Orthorhombic Au2Pd2SnSb from first principles

This crystal was built from Au2In2SnSb (Pmm2; itself made from AuIn2 by substitution) by replacing In by Pd.

VASP relaxed the cell in PBEsol, with PBE PAW potentials (Pd, Sn_d, Sb, Au), a 450 eV cutoff, Gaussian smearing of 0.1 eV. A copy was also relaxed with the machine-learned potential MACE-MPA-0 and r2SCAN (VASP).

Computing times, on virtual CPUs of a shared server
Method | k-points | One run
PBEsol (VASP) | 7×7×3 | 3 min on 2 CPUs
r2SCAN (VASP) | 7×7×3 | 3.8 min on 8 CPUs
MACE-MPA-0 | n/a | under 1 s on 1 CPU
One run is the wall time to compute the 12-atom cell from scratch, at fixed geometry with those k-points, plus any analysis of its bands, orbitals and charges, which differs between methods.

A machine-learned potential finds that this structure, once disturbed, distorts and gains at least 105 meV per atom. The density of states is a broadened average over interpolated bands, and can be 20% or more from the value at the Fermi level itself.

The crystal is orthorhombic (Pmm2). Its primitive cell in fractional coordinates:
a, b, c = 4.437, 4.85, 11.673 Å; α, β, γ = 90°, 90°, 90°
Pd 0.5 0 0.3715
Pd 0 0.5 0.6151
Pd 0.5 0 0.6252
Pd 0 0.5 0.1159
Sn 0.5 0 0.8499
Sn 0 0.5 0.8826
Sb 0.5 0 0.1446
Sb 0 0.5 0.3913
Au 0 0 0.0014
Au 0.5 0.5 0.2569
Au 0 0 0.5029
Au 0.5 0.5 0.7428

Property | PBEsol | MACE-MPA-0 | r2SCAN
Formation energy (eV/atom) | −0.025 | −0.065 | n/a
Volume per atom (Å³) | 20.94 | 22.12 | 21.46
Density of states within 0.4 eV of E_F (states/eV per atom) | 0.47 | n/a | 0.44

It has no band gap in PBEsol.

At 0 K, MACE-MPA-0 finds it unstable, with imaginary vibration at the zone centre (down to 42i cm⁻¹).